Relaxed structures: K6MnSe4

One point defect at a time was put into K6MnSe4: Mn vacancy; Se vacancy (7-fold site). The perfect cell has 44 atoms. Its lattice was held, and the atoms relaxed.

K6MnSe4 (P63mc), spin-polarized, relaxed in PBEsol (VASP):
{"group": "P6_3mc", "cell": {"a": 10.144, "c": 7.87}, "sites": [["K", "6c", 0.0559, 0.5279, 0.1333], ["K", "6c", 0.147, 0.2939, 0.4553], ["Mn", "2b", "1/3", "2/3", 0.7491], ["Se", "2b", "1/3", "2/3", 0.4266], ["Se", "6c", 0.1959, 0.3917, 0.8486]]}

A neutral Se vacancy (7-fold site) in K6MnSe4 (P63mc), 44-atom cell, spin-polarized, relaxed in PBEsol (VASP):
{"group": "P3m1", "cell": {"a": 10.144, "c": 15.741}, "sites": [["K", "3d", 0.0417, 0.5209, 0.7711], ["K", "3d", 0.0422, 0.5211, 0.2731], ["K", "3d", 0.187, 0.374, 0.5222], ["K", "3d", 0.1889, 0.3778, 0.0231], ["K", "3d", 0.2779, 0.139, 0.6828], ["K", "3d", 0.2853, 0.1426, 0.1872], ["K", "3d", 0.3892, 0.1946, 0.4339], ["K", "3d", 0.3946, 0.1973, 0.9312], ["Mn", "1a", 0, 0, 0.3754], ["Mn", "1a", 0, 0, 0.8673], ["Mn", "1c", "2/3", "1/3", 0.1255], ["Mn", "1c", "2/3", "1/3", 0.6242], ["Se", "1a", 0, 0, 0.5366], ["Se", "1c", "2/3", "1/3", 0.2867], ["Se", "1c", "2/3", "1/3", 0.7852], ["Se", "3d", 0.1373, 0.2745, 0.3254], ["Se", "3d", 0.1377, 0.2753, 0.828], ["Se", "3d", 0.5292, 0.0585, 0.5751], ["Se", "3d", 0.5296, 0.0591, 0.0761]]}
